Pb4V3O10 (I4/mmm)

Pb4V3O10 was modelled from Sr4V3O10 (I4/mmm) by replacing Sr by Pb.

r2SCAN: meta-GGA DFT (VASP), gave the structure
PBEsol: plane-wave DFT (VASP), relaxed for itself
SevenNet-0: machine-learned potential, relaxed for itself

Computing times, on virtual CPUs of a shared Intel Xeon server
Method | k-points | One run
r2SCAN (VASP) | 8×8×8 | 8.6 min on 16 CPUs
PBEsol (VASP) | 8×8×8 | 15 min on 16 CPUs
mBEEF (VASP) | 8×8×8 | 9.3 min on 16 CPUs
SevenNet-0 | n/a | 1.3 s on 1 CPU
One run is the wall time to compute the 17-atom cell from scratch, at fixed geometry with those k-points, plus any analysis of its bands, orbitals and charges, which differs between methods.

A machine-learned potential finds that this structure, once disturbed, distorts and gains at least 9 meV per atom. r2SCAN tends to overstate a metal's moments. r2SCAN often misses the gap of magnetic compounds like this one. The density of states is a broadened average over interpolated bands, and can be 20% or more from the value at the Fermi level itself. The spins were started parallel, and another order may lie lower.

The crystal is tetragonal (I4/mmm). Its primitive cell in fractional coordinates:
a, b, c = 3.862, 3.862, 14.504 Å; α, β, γ = 97.65°, 82.35°, 90°
O 0.5 0 0
O 0 0.5 0
O 0.0677 0.9323 0.8646
O 0.9323 0.0677 0.1354
O 0.2054 0.7946 0.5891
O 0.7946 0.2054 0.4109
O 0.6373 0.8627 0.7253
O 0.3627 0.1373 0.2747
O 0.1373 0.3627 0.7253
O 0.8627 0.6373 0.2747
V 0 0 0
V 0.1375 0.8625 0.7251
V 0.8625 0.1375 0.2749
Pb 0.2969 0.7031 0.4063
Pb 0.7031 0.2969 0.5937
Pb 0.4322 0.5678 0.1356
Pb 0.5678 0.4322 0.8644

At 0 K, SevenNet-0 finds it unstable, with imaginary vibration at the zone centre (down to 51i cm⁻¹).

Method | Formation energy (eV/atom) | Spin moment per atom (μB) | Volume per atom (Å³) | Density of states within 0.4 eV of E_F (states/eV per atom)
r2SCAN | −2.005 | 0.18 | 12.49 | 0.32
PBEsol | n/a | 0.04 | n/a | 0.34
SevenNet-0 | n/a | n/a | 13.26 | n/a

It has no band gap in r2SCAN, and the states at the Fermi level are mainly V d. PBEsol+DMFT in the program w2dynamics has no result, as it moved more charge than its fixed density allows.